Relaxed structures: AgLiCl2

Films of AgLiCl2 with (10-10) faces were cut to different thicknesses. Each has the bulk's composition, and bare surfaces. Indices refer to the conventional cell of the ordered crystal (R-3m). On the cubic axes of the simpler crystal in which Li and Ag aren't told apart, (10-10) is of the type {211}. The in-plane lattice was held at the bulk's, and all atoms relaxed.

AgLiCl2 (R-3m), relaxed in r2SCAN:
{"group": "R-3m", "cell": {"a": 3.75, "c": 18.935}, "sites": [["Ag", "3b", 0, 0, 0.5], ["Cl", "6c", 0, 0, 0.2578], ["Li", "3a", 0, 0, 0]]}

The (10-10) surface of AgLiCl2 (R-3m), 5.4 Å film, relaxed in r2SCAN:
20
Lattice="3.7493 0 0 0 18.9392 0 0 0 17.2991" pbc="T T F"
Cl 1.875 4.776 6.257
Ag 1.875 2.295 6.508
Cl 1.875 8.244 6.626
Cl 0 0.567 6.942
Li 0 6.815 6.961
Li 1.875 13.755 7.266
Cl 1.875 16.05 7.609
Cl 0 12.614 7.908
Ag 0 3.792 8.067
Li 1.875 0 8.65
Ag 1.875 9.47 8.65
Ag 0 15.147 9.232
Cl 0 6.325 9.391
Cl 1.875 2.889 9.69
Li 1.875 5.184 10.033
Li 0 12.124 10.338
Cl 0 18.372 10.357
Cl 1.875 10.696 10.673
Ag 1.875 16.645 10.791
Cl 1.875 14.163 11.042

The (10-10) surface of AgLiCl2 (R-3m), 5.4 Å film, relaxed in PBEsol:
20
Lattice="3.7229 0 0 0 18.4792 0 0 0 17.2991" pbc="T T F"
Cl 1.861 4.685 6.321
Ag 1.861 2.24 6.626
Cl 1.861 8.088 6.626
Cl 0 0.539 6.925
Li 0 6.654 6.985
Li 1.861 13.417 7.275
Cl 1.861 15.702 7.613
Cl 0 12.268 7.889
Ag 0 3.748 8.128
Li 1.861 0 8.65
Ag 1.861 9.24 8.65
Ag 0 14.731 9.171
Cl 0 6.211 9.41
Cl 1.861 2.777 9.686
Li 1.861 5.063 10.024
Li 0 11.825 10.315
Cl 0 17.941 10.374
Cl 1.861 10.391 10.673
Ag 1.861 16.239 10.673
Cl 1.861 13.794 10.978

The (10-10) surface of AgLiCl2 (R-3m), 6.4 Å film, relaxed in r2SCAN:
24
Lattice="3.7493 0 0 0 18.9392 0 0 0 18.3739" pbc="T T F"
Cl 1.875 16.647 6.102
Cl 1.875 7.148 6.241
Cl 0 11.025 7.129
Cl 0 1.121 7.282
Li 1.875 12.349 7.346
Li 0 6.332 7.398
Ag 0 15.561 7.469
Li 1.875 18.41 7.516
Ag 1.875 9.057 7.848
Ag 1.875 2.372 8.545
Cl 1.875 4.856 8.812
Cl 1.875 14.054 8.794
Cl 0 7.77 9.562
Cl 0 17.512 9.58
Ag 0 10.255 9.829
Ag 0 3.569 10.526
Li 0 13.155 10.857
Ag 1.875 16.004 10.905
Li 0 0.277 11.028
Li 1.875 6.294 10.975
Cl 1.875 11.505 11.092
Cl 1.875 1.601 11.245
Cl 0 5.478 12.133
Cl 0 14.919 12.272

The (10-10) surface of AgLiCl2 (R-3m), 6.4 Å film, relaxed in PBEsol:
24
Lattice="3.7229 0 0 0 18.4792 0 0 0 18.3739" pbc="T T F"
Cl 1.861 16.236 6.082
Cl 1.861 7.008 6.252
Cl 0 10.722 7.093
Cl 0 1.088 7.366
Li 0 6.193 7.414
Li 1.861 12.017 7.426
Ag 0 15.203 7.417
Li 1.861 17.889 7.636
Ag 1.861 8.812 7.912
Ag 1.861 2.262 8.641
Cl 1.861 4.743 8.771
Cl 1.861 13.786 8.787
Cl 0 7.577 9.603
Cl 0 17.013 9.587
Ag 0 10.058 9.733
Ag 0 3.507 10.462
Li 0 12.91 10.738
Li 0 0.303 10.948
Li 1.861 6.127 10.96
Cl 1.861 11.231 11.008
Ag 1.861 15.596 10.957
Cl 1.861 1.597 11.281
Cl 0 5.311 12.122
Cl 0 14.563 12.292

The (10-10) surface of AgLiCl2 (R-3m), 7.5 Å film, relaxed in r2SCAN:
28
Lattice="3.7493 0 0 0 18.9392 0 0 0 19.4487" pbc="T T F"
Cl 0 0.983 6.252
Cl 1.875 16.049 6.349
Li 1.875 13.796 6.931
Cl 1.875 7.913 6.957
Cl 0 12.281 7.02
Ag 1.875 2.423 7.236
Ag 1.875 10.311 7.379
Li 1.875 18.356 7.406
Li 0 6.926 7.988
Ag 0 15.88 8.231
Cl 1.875 4.562 8.427
Cl 0 18.236 9.125
Cl 1.875 14.29 9.451
Ag 0 3.157 9.724
Li 0 12.626 9.724
Cl 1.875 10.962 9.998
Cl 0 7.017 10.324
Cl 1.875 1.751 11.021
Ag 0 9.372 11.218
Li 0 18.326 11.461
Li 1.875 6.897 12.043
Ag 1.875 14.941 12.07
Ag 1.875 3.89 12.213
Cl 0 12.971 12.429
Li 1.875 11.456 12.518
Cl 1.875 17.339 12.492
Cl 1.875 9.203 13.1
Cl 0 5.33 13.196

The (10-10) surface of AgLiCl2 (R-3m), 7.5 Å film, relaxed in PBEsol:
28
Lattice="3.7229 0 0 0 18.4792 0 0 0 19.4487" pbc="T T F"
Cl 1.861 15.599 6.261
Cl 0 1.002 6.484
Cl 1.861 7.695 6.82
Li 1.861 13.361 6.919
Cl 0 11.873 7.084
Ag 1.861 2.361 7.493
Ag 1.861 9.974 7.544
Li 1.861 17.853 7.581
Li 0 6.805 7.915
Ag 0 15.407 8.047
Cl 1.861 4.552 8.548
Cl 0 17.603 9.212
Cl 1.861 13.963 9.401
Ag 0 3.08 9.724
Li 0 12.319 9.724
Cl 1.861 10.675 10.047
Cl 0 7.036 10.236
Cl 1.861 1.608 10.9
Ag 0 9.231 11.401
Li 0 17.833 11.534
Li 1.861 6.786 11.867
Ag 1.861 14.665 11.905
Ag 1.861 3.798 11.956
Cl 0 12.766 12.364
Li 1.861 11.278 12.53
Cl 1.861 16.944 12.629
Cl 0 5.158 12.964
Cl 1.861 9.04 13.187

The (10-10) surface of AgLiCl2 (R-3m), 8.6 Å film, relaxed in r2SCAN:
32
Lattice="3.7493 0 0 0 18.9392 0 0 0 20.5235" pbc="T T F"
Cl 1.875 17.239 5.719
Li 1.875 11.776 6.099
Cl 0 10.695 6.657
Ag 0 15.848 6.788
Li 1.875 0.061 7.166
Cl 1.875 13.789 7.222
Cl 0 1.679 7.331
Cl 1.875 6.971 7.387
Ag 1.875 9.132 8.473
Li 0 6.273 8.633
Li 0 12.36 8.685
Ag 1.875 2.311 9.035
Ag 1.875 15.757 9.144
Cl 0 17.67 9.095
Cl 1.875 11.216 9.817
Cl 1.875 4.749 10.042
Cl 0 14.19 10.481
Cl 0 7.723 10.706
Cl 1.875 1.27 11.429
Ag 0 3.182 11.38
Ag 0 16.628 11.488
Li 1.875 6.579 11.839
Li 1.875 12.666 11.89
Ag 0 9.807 12.051
Cl 0 11.968 13.137
Cl 1.875 17.26 13.192
Cl 0 5.151 13.302
Li 0 18.878 13.358
Ag 1.875 3.092 13.736
Cl 1.875 8.244 13.866
Li 0 7.163 14.424
Cl 0 1.7 14.804

The (10-10) surface of AgLiCl2 (R-3m), 8.6 Å film, relaxed in PBEsol:
32
Lattice="3.7229 0 0 0 18.4792 0 0 0 20.5235" pbc="T T F"
Cl 1.861 16.832 5.828
Li 1.861 11.486 6.033
Cl 0 10.4 6.577
Ag 0 15.492 6.895
Cl 1.861 13.459 7.207
Li 1.861 0.017 7.391
Cl 0 1.704 7.433
Cl 1.861 6.765 7.415
Ag 1.861 8.892 8.439
Li 0 12.026 8.561
Li 0 6.151 8.718
Ag 1.861 2.347 9.06
Cl 0 17.282 9.141
Ag 1.861 15.378 9.158
Cl 1.861 10.919 9.731
Cl 1.861 4.683 10.11
Cl 0 13.796 10.413
Cl 0 7.56 10.793
Cl 1.861 1.197 11.382
Ag 0 3.101 11.365
Ag 0 16.132 11.464
Li 1.861 12.328 11.805
Li 1.861 6.454 11.962
Ag 0 9.587 12.084
Cl 0 11.714 13.109
Cl 1.861 16.776 13.091
Li 0 18.462 13.133
Cl 0 5.02 13.316
Ag 1.861 2.987 13.628
Cl 1.861 8.079 13.947
Li 0 6.993 14.491
Cl 0 1.647 14.696
